Crystal record: AuSn2Bi (P4/mmm)

AuSn2Bi was derived from AgSn2Bi (P21/m) by replacing Ag by Au, then relaxing it anew from a structure of space group P4/mmm.

PBEsol: plane-wave DFT (VASP), gave the structure
PET-OMat-S: machine-learned potential, relaxed for itself
r2SCAN: meta-GGA DFT (VASP), relaxed for itself

Computing times, on virtual CPUs of a shared Intel Xeon server
Method | k-points | One run
PBEsol (VASP) | 11×11×4 | 47 s on 1 CPU
r2SCAN (VASP) | 11×11×4 | 2 min on 1 CPU
TM (VASP) | 11×11×4 | 3 min on 1 CPU
PET-OMat-S | n/a | under 1 s on 1 CPU
One run is the wall time to compute the 4-atom cell from scratch, at fixed geometry with those k-points, plus any analysis of its bands, orbitals and charges, which differs between methods.

The Fermi velocity is from interpolated bands, which at times puts it 10 to 20% too low. The density of states is a broadened average over interpolated bands, and can be 20% or more from the value at the Fermi level itself.

The crystal is tetragonal (P4/mmm). Its primitive cell in fractional coordinates:
a, b, c = 3.453, 3.453, 8.311 Å; α, β, γ = 90°, 90°, 90°
Au 0 0 0
Sn 0.5 0.5 0.2078
Sn 0.5 0.5 0.7922
Bi 0 0 0.5

Property | PBEsol | PET-OMat-S | r2SCAN
Formation energy (eV/atom) | −0.049 | −0.031 | 0.121
Volume per atom (Å³) | 24.78 | 26.03 | 25.64
Bulk modulus (GPa) | n/a | 55 | n/a
Density of states at E_F (states/eV per atom) | 0.47 | n/a | 0.46
Highest phonon at Γ (cm⁻¹) | n/a | 112 | 105
Mean Fermi velocity (10⁵ m/s) | 10.1 | n/a | 10.4

It has no band gap in PBEsol. Local-orbital BLYP in the program SIESTA disagrees on the volume per atom, giving 28.59 Å³.

At 0 K, r2SCAN finds a vibration that is very soft or unstable. In PBEsol another structure, of space group P21/m, lies 32 meV/atom lower.